Relaxed structures: TiV2N

In TiV2N, one Ti atom in 8 was replaced by Mn, Zr or Hf. All runs used one cell of 32 atoms, in which the atoms and the lattice relaxed.

Mn substituting for Ti in TiV2N (P4/nmm), 1 in 8, spin-polarized, relaxed in r2SCAN (doubtful):
{"group": "I4mm", "cell": {"a": 6.047, "c": 20.501}, "sites": [["Mn", "2a", 0, 0, 0.0535], ["N", "2a", 0, 0, 0.4496], ["N", "2a", 0, 0, 0.9488], ["N", "4b", 0, 0.5, 0.4498], ["N", "8c", 0.2464, 0.2464, 0.5518], ["Ti", "2a", 0, 0, 0.5503], ["Ti", "4b", 0, 0.5, 0.0505], ["Ti", "8c", 0.2498, 0.2498, 0.9525], ["V", "2a", 0, 0, 0.2131], ["V", "2a", 0, 0, 0.3537], ["V", "2a", 0, 0, 0.712], ["V", "2a", 0, 0, 0.8534], ["V", "4b", 0, 0.5, 0.2107], ["V", "4b", 0, 0.5, 0.3539], ["V", "8c", 0.2488, 0.2488, 0.1458], ["V", "8c", 0.2498, 0.2498, 0.2839]]}

Mn substituting for Ti in TiV2N (P4/nmm), 1 in 8, spin-polarized, relaxed in PBEsol:
{"group": "I4mm", "cell": {"a": 5.973, "c": 20.291}, "sites": [["Mn", "2a", 0, 0, 0.0474], ["N", "2a", 0, 0, 0.4491], ["N", "2a", 0, 0, 0.9476], ["N", "4b", 0, 0.5, 0.4486], ["N", "8c", 0.2482, 0.2482, 0.0518], ["Ti", "2a", 0, 0, 0.5505], ["Ti", "4b", 0, 0.5, 0.0493], ["Ti", "8c", 0.2499, 0.2499, 0.4518], ["V", "2a", 0, 0, 0.2155], ["V", "2a", 0, 0, 0.3532], ["V", "2a", 0, 0, 0.7145], ["V", "2a", 0, 0, 0.8527], ["V", "4b", 0, 0.5, 0.2125], ["V", "4b", 0, 0.5, 0.3534], ["V", "8c", 0.2451, 0.2451, 0.1453], ["V", "8c", 0.2497, 0.2497, 0.7867]]}

Zr substituting for Ti in TiV2N (P4/nmm), 1 in 8, relaxed in r2SCAN:
{"group": "I4mm", "cell": {"a": 6.096, "c": 20.344}, "sites": [["N", "2a", 0, 0, 0.4477], ["N", "2a", 0, 0, 0.9462], ["N", "4b", 0, 0.5, 0.4481], ["N", "8c", 0.2429, 0.2429, 0.5516], ["Ti", "2a", 0, 0, 0.5478], ["Ti", "4b", 0, 0.5, 0.0494], ["Ti", "8c", 0.2486, 0.2486, 0.4494], ["V", "2a", 0, 0, 0.2127], ["V", "2a", 0, 0, 0.3523], ["V", "2a", 0, 0, 0.7139], ["V", "2a", 0, 0, 0.8525], ["V", "4b", 0, 0.5, 0.2135], ["V", "4b", 0, 0.5, 0.3529], ["V", "8c", 0.2439, 0.2439, 0.6481], ["V", "8c", 0.249, 0.249, 0.2872], ["Zr", "2a", 0, 0, 0.054]]}

Zr substituting for Ti in TiV2N (P4/nmm), 1 in 8, relaxed in PBEsol:
{"group": "I4mm", "cell": {"a": 6.043, "c": 20.27}, "sites": [["N", "2a", 0, 0, 0.4475], ["N", "2a", 0, 0, 0.946], ["N", "4b", 0, 0.5, 0.448], ["N", "8c", 0.2428, 0.2428, 0.5518], ["Ti", "2a", 0, 0, 0.5476], ["Ti", "4b", 0, 0.5, 0.0488], ["Ti", "8c", 0.2486, 0.2486, 0.4501], ["V", "2a", 0, 0, 0.2129], ["V", "2a", 0, 0, 0.3524], ["V", "2a", 0, 0, 0.7142], ["V", "2a", 0, 0, 0.8524], ["V", "4b", 0, 0.5, 0.2137], ["V", "4b", 0, 0.5, 0.3529], ["V", "8c", 0.2442, 0.2442, 0.6479], ["V", "8c", 0.249, 0.249, 0.287], ["Zr", "2a", 0, 0, 0.0534]]}

Zr substituting for Ti in TiV2N (P4/nmm), 1 in 8, relaxed in HSE06:
{"group": "I4mm", "cell": {"a": 6.081, "c": 20.1}, "sites": [["N", "2a", 0, 0, 0.4472], ["N", "2a", 0, 0, 0.9455], ["N", "4b", 0, 0.5, 0.4476], ["N", "8c", 0.2426, 0.2426, 0.5522], ["Ti", "2a", 0, 0, 0.5475], ["Ti", "4b", 0, 0.5, 0.0492], ["Ti", "8c", 0.2486, 0.2486, 0.4495], ["V", "2a", 0, 0, 0.2133], ["V", "2a", 0, 0, 0.3515], ["V", "2a", 0, 0, 0.7121], ["V", "2a", 0, 0, 0.852], ["V", "4b", 0, 0.5, 0.2131], ["V", "4b", 0, 0.5, 0.3523], ["V", "8c", 0.2432, 0.2432, 0.6487], ["V", "8c", 0.2485, 0.2485, 0.2878], ["Zr", "2a", 0, 0, 0.0543]]}

Hf substituting for Ti in TiV2N (P4/nmm), 1 in 8, relaxed in r2SCAN:
{"group": "I4mm", "cell": {"a": 6.087, "c": 20.34}, "sites": [["Hf", "2a", 0, 0, 0.0537], ["N", "2a", 0, 0, 0.4478], ["N", "2a", 0, 0, 0.9474], ["N", "4b", 0, 0.5, 0.4481], ["N", "8c", 0.245, 0.245, 0.5515], ["Ti", "2a", 0, 0, 0.548], ["Ti", "4b", 0, 0.5, 0.0493], ["Ti", "8c", 0.2485, 0.2485, 0.4493], ["V", "2a", 0, 0, 0.2119], ["V", "2a", 0, 0, 0.3523], ["V", "2a", 0, 0, 0.7143], ["V", "2a", 0, 0, 0.8529], ["V", "4b", 0, 0.5, 0.2135], ["V", "4b", 0, 0.5, 0.3529], ["V", "8c", 0.2445, 0.2445, 0.648], ["V", "8c", 0.2493, 0.2493, 0.2872]]}

Hf substituting for Ti in TiV2N (P4/nmm), 1 in 8, relaxed in PBEsol:
{"group": "I4mm", "cell": {"a": 6.036, "c": 20.268}, "sites": [["Hf", "2a", 0, 0, 0.0532], ["N", "2a", 0, 0, 0.4476], ["N", "2a", 0, 0, 0.947], ["N", "4b", 0, 0.5, 0.448], ["N", "8c", 0.2446, 0.2446, 0.5517], ["Ti", "2a", 0, 0, 0.5477], ["Ti", "4b", 0, 0.5, 0.0488], ["Ti", "8c", 0.2485, 0.2485, 0.45], ["V", "2a", 0, 0, 0.2122], ["V", "2a", 0, 0, 0.3524], ["V", "2a", 0, 0, 0.7144], ["V", "2a", 0, 0, 0.8529], ["V", "4b", 0, 0.5, 0.2137], ["V", "4b", 0, 0.5, 0.3529], ["V", "8c", 0.2448, 0.2448, 0.6479], ["V", "8c", 0.2493, 0.2493, 0.287]]}

Hf substituting for Ti in TiV2N (P4/nmm), 1 in 8, relaxed in HSE06:
{"group": "I4mm", "cell": {"a": 6.076, "c": 20.092}, "sites": [["Hf", "2a", 0, 0, 0.0542], ["N", "2a", 0, 0, 0.4471], ["N", "2a", 0, 0, 0.9466], ["N", "4b", 0, 0.5, 0.4476], ["N", "8c", 0.2443, 0.2443, 0.5521], ["Ti", "2a", 0, 0, 0.5475], ["Ti", "4b", 0, 0.5, 0.0491], ["Ti", "8c", 0.2484, 0.2484, 0.4494], ["V", "2a", 0, 0, 0.2118], ["V", "2a", 0, 0, 0.3515], ["V", "2a", 0, 0, 0.713], ["V", "2a", 0, 0, 0.8523], ["V", "4b", 0, 0.5, 0.2131], ["V", "4b", 0, 0.5, 0.3523], ["V", "8c", 0.2437, 0.2437, 0.6487], ["V", "8c", 0.249, 0.249, 0.2878]]}
